Ba2BN2H (R-3m)

The starting structure is a calculated one, made by putting other elements into a structure from the Materials Project or the Crystallography Open Database and relaxing it with the learned potential PET-OMat.

We optimised the atoms and lattice with plane-wave HSE06 in VASP, keeping the symmetry. We then ran HLE17 (VASP) on the result. For comparison we relaxed it with r2SCAN (VASP) and the machine-learned potential PET-MAD-S 1.6.

Computing times, on virtual CPUs of a shared Intel Xeon server
Method | k-points | One run
HSE06 (VASP) | 4×4×4 | 4.9 min on 4 CPUs
r2SCAN (VASP) | 7×7×7 | 3.1 min on 1 CPU
HLE17 (VASP) | 7×7×7 | 15 min on 1 CPU
M06-SX (VASP) | 4×4×4 | 7 min on 2 CPUs
HSE06+BSE (VASP) | 7×7×7 | 31 min on 16 CPUs
PET-MAD-S 1.6 | n/a | under 1 s on 1 CPU
One run is the wall time to compute the 6-atom cell from scratch, at fixed geometry with those k-points, plus any analysis of its bands, orbitals and charges, which differs between methods. Semilocal runs correct the energies, forces and stresses of HSE06 (VASP) for a coarse k-mesh, and a single run's time leaves them out. The time of a method with +BSE in its name includes its semilocal bands and screening, but not the run whose gap it borrows.

HLE17 is the meta-GGA TPSS with its exchange raised by a quarter and its correlation halved, for band gaps. The HSE06 k-mesh is coarse, which can put its gap about 0.05 eV off.

Property | Method and value
Band gap (eV) | HSE06 gives 3.75, r2SCAN gives 3.00, HLE17 gives 3.70
Formation energy (eV/atom) | HSE06 gives −0.954, r2SCAN gives −1.064, PET-MAD-S 1.6 gives −1.066
Volume per atom (Å³) | HSE06 gives 22.12, r2SCAN gives 22.08, PET-MAD-S 1.6 gives 21.69
Bulk modulus (GPa) | PET-MAD-S 1.6 gives 32
Harmonic-mean electron mass (m_e) | r2SCAN gives 1.037, HLE17 gives 1.225
Harmonic-mean hole mass (m_e) | r2SCAN gives 1.35, HLE17 gives 2.10
Shear modulus (GPa) | PET-MAD-S 1.6 gives 10
Debye temperature from elasticity (K) | PET-MAD-S 1.6 gives 189
Highest TO phonon at Γ (cm⁻¹) | PET-MAD-S 1.6 gives 1715

In HSE06 the gap is indirect. All-electron PBEsol in the program Elk has no result, as it failed a test of convergence. Excitons were added by the Bethe-Salpeter equation (HSE06+BSE, in VASP), on r2SCAN bands moved rigidly to the gap of HSE06. In tests, such excitons' binding energies lay 10 to 90% above those of published calculations. The ions are held still. In a polar crystal their screening weakens the real binding, at times severalfold if it is well under 1 eV. The equation's k-mesh and limited bands can put its refractive index 5% off, or 10% near the absorption edge. HSE06's gap is often 1 to 3 eV too narrow in a wide-gap crystal, and about 1 eV in a thin film, which puts the excitons too low by as much, and an index up to 15% too high. In HSE06+BSE, the lowest direct exciton's binding energy is 0.85 eV, the lowest bright exciton's energy is 3.23 eV and the mean refractive index at 589 nm is 2.14. The binding energy counts from the smallest direct gap, and that exciton is dark or weak.

At 0 K, PBEsol in the program Quantum ESPRESSO finds no imaginary vibration at the zone centre.

Trigonal, R-3m (No. 166, hexagonal axes), with a = 4.295 Å, c = 24.926 Å
H 3b (0, 0, 1/2)
B 3a (0, 0, 0)
N 6c (0, 0, 0.0537)
Ba 6c (0, 0, 0.2429)

Ba has 3 H at 3.12 and 3 N at 2.64 Å.